Computed properties of Sn2Pb5GeTe2Se6 (Cm)

Sn2Pb5GeTe2Se6 was derived from SnGe3SSe3 (Pm; itself made from GeSe by substitution) by replacing S by Te, then replacing 83.3% of the Ge by Pb in an ordered pattern.

Method
rVV10: plane-wave DFT, gave the structure
HSE06: hybrid DFT, at the rVV10 geometry

Computing times, on virtual CPUs of a shared Intel Xeon (Granite Rapids) server
Method | k-points | One run
rVV10 | 4×4×4 | 2.5 min on 4 CPUs
r2SCAN+rVV10 | 4×4×4 | 5.7 min on 2 CPUs
HSE06 | 2×2×2 | 16 min on 2 CPUs
One run is the wall time to compute the 16-atom cell from scratch, at fixed geometry with those k-points, plus any analysis of its bands, orbitals and charges, which differs between methods.

A machine-learned potential finds that this structure, once disturbed, distorts and gains at least 19 meV per atom. The HSE06 k-mesh misses a band edge, which was reached by a step of 0.34 eV along the rVV10 bands. Spin-orbit coupling is left out of the properties listed below, though the crystal holds Pb and Te. In rVV10, the valence edge lies off the points of symmetry and was only roughly located, which at times puts the hole mass 10% or more off. The geometry comes from the rVV10 functional, which tends to make lattice constants too large, by up to about 3%.

Structure
The crystal is monoclinic (Cm). Its primitive cell in extended XYZ format, in Å:
16
Lattice="-4.5912 -4.411 -0.0338 4.5912 -4.411 0.0338 -0.0761 -4.411 12.162" pbc="T T T"
Te 1.892 -8.822 10.502
Te -2.587 -8.822 10.244
Pb -0.496 -11.061 10.725
Pb -0.496 -6.583 10.725
Pb 1.625 -8.822 7.476
Pb 2.848 -6.569 4.659
Pb -1.743 -6.663 4.625
Ge 1.417 -4.411 7.512
Se 2.461 -6.615 1.737
Se -2.13 -6.618 1.703
Se 0.228 -4.411 4.391
Se 0.251 -8.822 4.334
Se -0.253 -11.212 7.742
Se -0.253 -6.432 7.742
Sn -3.953 -4.411 1.54
Sn 0.58 -4.411 1.639

Properties
Method | Band gap (eV) | Formation energy (eV/atom) | Volume per atom (Å³) | Harmonic-mean hole mass (m_e)
rVV10 | 0.70 | −0.417 | 30.79 | 0.39
HSE06 | 1.17 | n/a | n/a | n/a

In rVV10 the gap is indirect; the valence edge is mainly Se p and Te p.